Relaxed structures: SrUO4

Films of SrUO4 with (11-20) faces were cut to different thicknesses. Each has the bulk's composition, and bare surfaces. Indices refer to the conventional cell of the ordered crystal (R-3m). The in-plane lattice was held at the bulk's, and all atoms relaxed.

SrUO4 (R-3m), relaxed in HSE06:
{"group": "R-3m", "cell": {"a": 3.912, "c": 18.381}, "sites": [["O", "6c", 0, 0, 0.1054], ["O", "6c", 0, 0, 0.3596], ["Sr", "3b", 0, 0, 0.5], ["U", "3a", 0, 0, 0]]}

SrUO4 (R-3m), relaxed in PBEsol+U:
{"group": "R-3m", "cell": {"a": 3.92, "c": 18.328}, "sites": [["O", "6c", 0, 0, 0.1073], ["O", "6c", 0, 0, 0.3598], ["Sr", "3b", 0, 0, 0.5], ["U", "3a", 0, 0, 0]]}

SrUO4 (R-3m), relaxed in r2SCAN+D3(BJ)-ATM:
{"group": "R-3m", "cell": {"a": 3.913, "c": 18.508}, "sites": [["O", "6c", 0, 0, 0.1064], ["O", "6c", 0, 0, 0.3599], ["Sr", "3b", 0, 0, 0.5], ["U", "3a", 0, 0, 0]]}

The (11-20) surface of SrUO4 (R-3m), 3.9 Å film, relaxed in HSE06:
12
Lattice="6.5299 -0.0213 0 -2.3228 6.3651 0 0 0 14.9456" pbc="T T F"
Sr 3.265 -0.011 6.339
O 5.761 1.183 6.265
O -1.554 5.161 6.265
O 3.571 2.519 6.867
O 0.636 3.825 6.867
U -1.161 3.183 7.051
U 0 0 7.894
O 1.797 0.642 8.078
O 2.41 5.702 8.078
Sr 2.104 3.172 8.607
O -0.393 1.979 8.68
O 4.6 4.365 8.68

The (11-20) surface of SrUO4 (R-3m), 3.9 Å film, relaxed in PBEsol:
12
Lattice="6.5535 0.0001 0 -2.3104 6.3311 0 0 0 14.9456" pbc="T T F"
O 5.777 1.165 6.289
O -1.534 5.167 6.289
Sr 3.277 0 6.4
O 3.569 2.509 6.813
O 0.674 3.822 6.813
U -1.155 3.166 7.014
U 0 0 7.931
O 1.83 0.657 8.132
O 2.413 5.675 8.132
Sr 2.122 3.166 8.546
O -0.379 2.001 8.656
O 4.622 4.33 8.656

The (11-20) surface of SrUO4 (R-3m), 3.9 Å film, relaxed in r2SCAN:
12
Lattice="6.5855 -0.0067 0 -2.3283 6.3801 0 0 0 14.9456" pbc="T T F"
O 5.806 1.177 6.275
O -1.549 5.196 6.275
Sr 3.293 -0.003 6.369
O 3.596 2.53 6.827
O 0.662 3.844 6.827
U -1.164 3.19 7.022
U 0 0 7.924
O 1.826 0.654 8.119
O 2.432 5.72 8.119
Sr 2.129 3.187 8.576
O -0.384 2.006 8.67
O 4.642 4.367 8.67

The (11-20) surface of SrUO4 (R-3m), 3.9 Å film, relaxed in r2SCAN+D3(BJ)-ATM:
12
Lattice="6.5698 -0.0076 0 -2.3236 6.3673 0 0 0 14.9456" pbc="T T F"
O 5.787 1.169 6.277
O -1.541 5.191 6.277
Sr 3.285 -0.004 6.368
O 3.582 2.527 6.817
O 0.665 3.833 6.817
U -1.162 3.184 7.014
U 0 0 7.932
O 1.826 0.649 8.128
O 2.42 5.711 8.128
Sr 2.123 3.18 8.577
O -0.379 2.007 8.668
O 4.626 4.352 8.668

The (11-20) surface of SrUO4 (R-3m), 5.8 Å film, relaxed in HSE06:
18
Lattice="6.5299 -0.0213 0 -2.3228 6.3651 0 0 0 16.8912" pbc="T T F"
O 3.578 2.579 6.331
O 0.629 3.765 6.331
Sr 3.265 -0.011 6.491
O 5.631 1.006 6.597
U -1.161 3.183 6.631
O -1.424 5.338 6.597
U 0 0 8.446
O 1.861 0.667 8.446
O -0.185 2.422 8.446
Sr 2.104 3.172 8.446
O 4.392 3.922 8.446
O 2.346 5.677 8.446
O 5.631 1.006 10.294
U -1.161 3.183 10.26
O -1.424 5.338 10.294
Sr 3.265 -0.011 10.401
O 3.578 2.579 10.561
O 0.629 3.765 10.561

The (11-20) surface of SrUO4 (R-3m), 5.8 Å film, relaxed in PBEsol:
18
Lattice="6.5535 0.0001 0 -2.3104 6.3311 0 0 0 16.8912" pbc="T T F"
O 3.582 2.559 6.344
O 0.661 3.772 6.344
Sr 3.277 0 6.536
O 5.665 1.009 6.611
U -1.155 3.166 6.638
O -1.421 5.323 6.611
U 0 0 8.446
O 1.909 0.686 8.446
O -0.175 2.408 8.446
Sr 2.122 3.166 8.446
O 4.418 3.923 8.446
O 2.334 5.645 8.446
O 5.665 1.009 10.28
U -1.155 3.166 10.253
O -1.421 5.323 10.28
Sr 3.277 0 10.356
O 3.582 2.559 10.547
O 0.661 3.772 10.547

The (11-20) surface of SrUO4 (R-3m), 5.8 Å film, relaxed in r2SCAN:
18
Lattice="6.5855 -0.0067 0 -2.3283 6.3801 0 0 0 16.8912" pbc="T T F"
O 3.605 2.58 6.336
O 0.652 3.794 6.336
Sr 3.293 -0.003 6.503
O 5.691 1.018 6.588
U -1.164 3.19 6.626
O -1.433 5.355 6.588
U 0 0 8.446
O 1.902 0.678 8.446
O -0.184 2.422 8.446
Sr 2.129 3.187 8.446
O 4.441 3.952 8.446
O 2.355 5.696 8.446
O 5.691 1.018 10.303
U -1.164 3.19 10.265
O -1.433 5.355 10.303
Sr 3.293 -0.003 10.388
O 3.605 2.58 10.555
O 0.652 3.794 10.555

The (11-20) surface of SrUO4 (R-3m), 5.8 Å film, relaxed in r2SCAN+D3(BJ)-ATM:
18
Lattice="6.5698 -0.0076 0 -2.3236 6.3673 0 0 0 16.8912" pbc="T T F"
O 3.589 2.574 6.346
O 0.657 3.786 6.346
Sr 3.285 -0.004 6.498
O 5.679 1.018 6.574
U -1.162 3.184 6.623
O -1.432 5.342 6.574
U 0 0 8.446
O 1.899 0.668 8.446
O -0.189 2.402 8.446
Sr 2.123 3.18 8.446
O 4.435 3.958 8.446
O 2.347 5.692 8.446
O 5.679 1.018 10.317
U -1.162 3.184 10.269
O -1.432 5.342 10.317
Sr 3.285 -0.004 10.394
O 3.589 2.574 10.545
O 0.657 3.786 10.545

The (11-20) surface of SrUO4 (R-3m), 7.8 Å film, relaxed in HSE06:
24
Lattice="6.5299 -0.0213 0 -2.3228 6.3651 0 0 0 18.8368" pbc="T T F"
Sr 3.265 -0.011 6.418
O 5.69 1.041 6.508
O 3.575 2.557 6.463
O 0.633 3.787 6.463
O -1.483 5.303 6.508
U -1.161 3.183 6.755
U 0 0 8.285
O 1.838 0.662 8.296
O 2.369 5.682 8.296
Sr 2.104 3.172 8.423
O -0.25 2.347 8.554
O 4.457 3.997 8.554
O 5.619 0.815 10.282
O -1.411 5.529 10.282
Sr 3.265 -0.011 10.414
O 3.531 2.5 10.54
O 0.676 3.844 10.54
U -1.161 3.183 10.552
U 0 0 12.082
O -0.321 2.121 12.329
O 4.528 4.223 12.329
O 1.794 0.605 12.374
Sr 2.104 3.172 12.419
O 2.413 5.739 12.374

The (11-20) surface of SrUO4 (R-3m), 7.8 Å film, relaxed in PBEsol:
24
Lattice="6.5535 0.0001 0 -2.3104 6.3311 0 0 0 18.8368" pbc="T T F"
Sr 3.277 0 6.471
O 5.717 1.039 6.52
O 3.579 2.543 6.477
O 0.664 3.788 6.477
O -1.474 5.292 6.52
U -1.155 3.166 6.761
U 0 0 8.288
O 1.879 0.675 8.317
O 2.364 5.656 8.317
Sr 2.122 3.166 8.434
O -0.245 2.327 8.553
O 4.488 4.004 8.553
O 5.643 0.838 10.284
O -1.4 5.493 10.284
Sr 3.277 0 10.403
O 3.519 2.49 10.52
U -1.155 3.166 10.548
O 0.724 3.841 10.52
U 0 0 12.075
O -0.319 2.126 12.317
O 4.562 4.205 12.317
O 1.819 0.623 12.359
Sr 2.122 3.166 12.366
O 2.424 5.708 12.359

The (11-20) surface of SrUO4 (R-3m), 7.8 Å film, relaxed in r2SCAN:
24
Lattice="6.5855 -0.0067 0 -2.3283 6.3801 0 0 0 18.8368" pbc="T T F"
Sr 3.293 -0.003 6.432
O 5.744 1.048 6.5
O 3.604 2.563 6.457
O 0.653 3.81 6.457
O -1.486 5.325 6.5
U -1.164 3.19 6.744
U 0 0 8.283
O 1.875 0.673 8.305
O 2.382 5.7 8.305
Sr 2.129 3.187 8.428
O -0.249 2.349 8.548
O 4.506 4.025 8.548
O 5.67 0.835 10.289
O -1.413 5.539 10.289
Sr 3.293 -0.003 10.409
O 3.547 2.51 10.532
O 0.711 3.863 10.532
U -1.164 3.19 10.554
U 0 0 12.093
O -0.322 2.135 12.337
O 4.579 4.238 12.337
O 1.818 0.62 12.379
Sr 2.129 3.187 12.405
O 2.44 5.753 12.379

The (11-20) surface of SrUO4 (R-3m), 7.8 Å film, relaxed in PBEsol+U:
24
Lattice="6.5147 -0.0319 0 -2.3277 6.3785 0 0 0 18.8368" pbc="T T F"
Sr 3.257 -0.016 6.449
O 5.673 1.03 6.492
O 3.53 2.54 6.47
O 0.657 3.806 6.47
O -1.486 5.317 6.492
U -1.164 3.189 6.719
U 0 0 8.306
O 1.867 0.672 8.313
O 2.32 5.674 8.313
Sr 2.093 3.173 8.43
O -0.258 2.344 8.551
O 4.445 4.003 8.551
O 5.608 0.814 10.286
O -1.421 5.533 10.286
Sr 3.257 -0.016 10.407
O 3.484 2.485 10.524
U -1.164 3.189 10.531
O 0.703 3.862 10.524
U 0 0 12.118
O -0.322 2.128 12.345
O 4.509 4.219 12.345
O 1.821 0.617 12.366
Sr 2.093 3.173 12.388
O 2.366 5.729 12.366

The (11-20) surface of SrUO4 (R-3m), 7.8 Å film, relaxed in r2SCAN+D3(BJ)-ATM:
24
Lattice="6.5698 -0.0076 0 -2.3236 6.3673 0 0 0 18.8368" pbc="T T F"
Sr 3.285 -0.004 6.433
O 5.727 1.044 6.499
O 3.59 2.559 6.456
O 0.656 3.801 6.456
O -1.481 5.316 6.499
U -1.162 3.184 6.74
U 0 0 8.287
O 1.874 0.671 8.309
O 2.372 5.689 8.309
Sr 2.123 3.18 8.43
O -0.248 2.342 8.546
O 4.495 4.018 8.546
O 5.656 0.835 10.291
O -1.41 5.525 10.291
Sr 3.285 -0.004 10.407
O 3.534 2.506 10.528
U -1.162 3.184 10.549
O 0.712 3.854 10.528
U 0 0 12.097
O -0.319 2.132 12.338
O 4.565 4.227 12.338
O 1.818 0.617 12.38
Sr 2.123 3.18 12.404
O 2.428 5.743 12.38
